Relaxed structures: YZrNO2

Hydrostatic pressure was applied to YZrNO2. The atoms and the lattice relaxed at each pressure.

YZrNO2 (I212121), at 4 GPa, relaxed in HSE06 (VASP):
{"group": "I2_12_12_1", "cell": {"a": 5.614, "b": 5.732, "c": 8.043}, "sites": [["N", "4c", 0, 0.25, 0.4195], ["O", "4a", 0.1107, 0.5, 0.75], ["O", "4c", 0, 0.25, 0.0737], ["Y", "4a", 0.2126, 0, 0.25], ["Zr", "4b", 0.25, 0.4841, 0.5]]}

YZrNO2 (I212121), at 4 GPa, relaxed in PBEsol (VASP):
{"group": "I2_12_12_1", "cell": {"a": 5.615, "b": 5.71, "c": 8.006}, "sites": [["N", "4c", 0, 0.25, 0.5817], ["O", "4a", 0.1103, 0, 0.25], ["O", "4c", 0, 0.25, 0.9256], ["Y", "4a", 0.2129, 0.5, 0.75], ["Zr", "4b", 0.25, 0.0156, 0.5]]}

YZrNO2 (I212121), at 4 GPa, relaxed in r2SCAN (VASP):
{"group": "I2_12_12_1", "cell": {"a": 5.638, "b": 5.747, "c": 8.064}, "sites": [["N", "4c", 0, 0.25, 0.4194], ["O", "4a", 0.1109, 0.5, 0.75], ["O", "4c", 0, 0.25, 0.0734], ["Y", "4a", 0.2133, 0, 0.25], ["Zr", "4b", 0.25, 0.4841, 0.5]]}

YZrNO2 (I212121), at 8 GPa, relaxed in HSE06 (VASP):
{"group": "I2_12_12_1", "cell": {"a": 5.594, "b": 5.69, "c": 7.977}, "sites": [["N", "4c", 0, 0.25, 0.581], ["O", "4a", 0.1109, 0, 0.25], ["O", "4c", 0, 0.25, 0.927], ["Y", "4a", 0.2138, 0.5, 0.75], ["Zr", "4b", 0.25, 0.0156, 0.5]]}

YZrNO2 (I212121), at 8 GPa, relaxed in PBEsol (VASP):
{"group": "I2_12_12_1", "cell": {"a": 5.595, "b": 5.666, "c": 7.94}, "sites": [["N", "4c", 0, 0.25, 0.5822], ["O", "4a", 0.1104, 0, 0.25], ["O", "4c", 0, 0.25, 0.9263], ["Y", "4a", 0.2142, 0.5, 0.75], ["Zr", "4b", 0.25, 0.0152, 0.5]]}

YZrNO2 (I212121), at 8 GPa, relaxed in r2SCAN (VASP):
{"group": "I2_12_12_1", "cell": {"a": 5.618, "b": 5.704, "c": 7.997}, "sites": [["N", "4c", 0, 0.25, 0.5811], ["O", "4a", 0.1111, 0, 0.25], ["O", "4c", 0, 0.25, 0.9273], ["Y", "4a", 0.2146, 0.5, 0.75], ["Zr", "4b", 0.25, 0.0156, 0.5]]}

YZrNO2 (I212121), at 12 GPa, relaxed in HSE06 (VASP):
{"group": "I2_12_12_1", "cell": {"a": 5.576, "b": 5.65, "c": 7.917}, "sites": [["N", "4c", 0, 0.25, 0.5814], ["O", "4a", 0.111, 0, 0.25], ["O", "4c", 0, 0.25, 0.9276], ["Y", "4a", 0.215, 0.5, 0.75], ["Zr", "4b", 0.25, 0.0153, 0.5]]}

YZrNO2 (I212121), at 12 GPa, relaxed in PBEsol (VASP):
{"group": "I2_12_12_1", "cell": {"a": 5.577, "b": 5.625, "c": 7.879}, "sites": [["N", "4c", 0, 0.25, 0.5827], ["O", "4a", 0.1104, 0, 0.25], ["O", "4c", 0, 0.25, 0.9269], ["Y", "4a", 0.2154, 0.5, 0.75], ["Zr", "4b", 0.25, 0.015, 0.5]]}

YZrNO2 (I212121), at 12 GPa, relaxed in r2SCAN (VASP):
{"group": "I2_12_12_1", "cell": {"a": 5.599, "b": 5.663, "c": 7.936}, "sites": [["N", "4c", 0, 0.25, 0.5816], ["O", "4a", 0.1112, 0, 0.25], ["O", "4c", 0, 0.25, 0.9279], ["Y", "4a", 0.2157, 0.5, 0.75], ["Zr", "4b", 0.25, 0.0153, 0.5]]}
